RbGeI3 (P21/m)

The starting structure is that of RbGeCl3 (P2_1/m), with Cl replaced by I.

The geometry is from PBE (GPAW, 550 eV cutoff) under symmetry constraints. Single-point runs followed with the hybrid HSE06@PBE (GPAW) and SCAN (VASP). Values from the machine-learned potential PET-OMat-S follow a separate relaxation.

Computing times, on virtual CPUs of a shared server
Method | k-points | One run
PBE (GPAW) | 4×3×3 | 2.6 min on 2 CPUs
SCAN (VASP) | 4×3×3 | not given
HSE06@PBE (GPAW) | 2×2×2 | 65 s on 4 CPUs
PET-OMat-S | n/a | under 1 s on 1 CPU
One run is the wall time to compute the 10-atom cell from scratch, at fixed geometry with those k-points, plus any analysis of its bands, orbitals and charges, which differs between methods.

The HSE06@PBE k-mesh misses a band edge, which was reached by a step of 0.12 eV along the PBE bands. Spin-orbit coupling is left out of the properties listed below, though the crystal holds I. The formation energy's elemental references include the I2 molecule. In PBE, the valence edge lies off the points of symmetry and was only roughly located, which at times puts the hole mass 10% or more off.

{"space_group": "P21/m (No. 11)", "abc_angstrom": [6.853, 8.452, 8.512], "angles": [90, 110.09, 90], "sites": [["Ge", "2e", 0.988, 0.25, 0.0635], ["Rb", "2e", 0.3047, 0.25, 0.6741], ["I", "2e", 0.624, 0.25, 0.1249], ["I", "4f", 0.1666, 0.5059, 0.2833]]}

Rb has 7 I at 3.71 to 4.08 Å; Ge has 5 I at 2.72 to 3.46 Å.

At 0 K, PET-OMat-S finds almost no stiffness against one strain.

Property | Method and value
Band gap (eV) | PBE gives 2.34, HSE06@PBE gives 3.03, SCAN gives 2.54
Formation energy (eV/atom) | PBE gives −0.929, PET-OMat-S gives −0.918
Volume per atom (Å³) | PBE gives 46.31, PET-OMat-S gives 46.13
Harmonic-mean electron mass (m_e) | PBE gives 0.595
Harmonic-mean hole mass (m_e) | PBE gives 1.00

In PBE the gap is indirect; the valence edge is mainly I p. Local-orbital PBEsol in the program SIESTA disagrees on the volume per atom, giving 40.34 Å³.